Trigonal Sc2Se2Te from first principles

This crystal was modelled from Sb2Se2Te (R-3m) by replacing Sb by Sc.

How was it computed?
rVV10: plane-wave DFT (our DFT code), gave the structure
HSE03: hybrid DFT (our DFT code), at the rVV10 geometry
r2SCAN+rVV10: meta-GGA DFT (our DFT code), relaxed for itself
LDA: plane-wave DFT (VASP), at the rVV10 geometry

Computing times, on virtual CPUs of a shared Intel Xeon (Granite Rapids) server
Method | k-points | One run
rVV10 (our DFT code) | 11×11×11 | 2.9 min on 1 CPU
LDA (VASP) | 11×11×11 | not given
r2SCAN+rVV10 (our DFT code) | 11×11×11 | 3.5 min on 1 CPU
HSE03 (our DFT code) | 6×6×6 | 2 min on 4 CPUs
One run is the wall time to compute the 5-atom cell from scratch, at fixed geometry with those k-points, plus any analysis of its bands, orbitals and charges, which differs between methods.

Spin-orbit coupling is left out of the properties listed below, though the crystal holds Te. The geometry comes from the rVV10 functional, which tends to make lattice constants too large, by up to about 3%.

Where are the atoms?
The crystal is trigonal (R-3m). Its primitive cell in POSCAR format:
Sc2Se2Te
1.0
-4.0122 0 0
2.0061 -3.4747 0
2.0061 1.1582 9.6494
Se Sc Te
2 2 1
Direct
0.4404 0.2202 0.6606
0.5596 0.7798 0.3394
0.1947 0.5973 0.792
0.8053 0.4027 0.208
0 0 0

Sc has 3 Se at 2.64 and 3 Te at 3.07 Å.

What does the calculation predict?
Property | Method and value
Band gap (eV) | rVV10 gives 0.98, HSE03 gives 1.62, r2SCAN+rVV10 gives 1.31, LDA gives 0.89
Formation energy (eV/atom) | rVV10 gives −1.460, r2SCAN+rVV10 gives −1.731
Volume per atom (Å³) | rVV10 gives 26.90, r2SCAN+rVV10 gives 26.35
Bulk modulus (GPa) | rVV10 gives 35
Harmonic-mean electron mass (m_e) | LDA gives 0.741
Harmonic-mean hole mass (m_e) | LDA gives 0.26
Shear modulus (GPa) | rVV10 gives 18

In rVV10 the gap is indirect; the valence edge is mainly Te p and Se p; the conduction edge is mainly Sc d.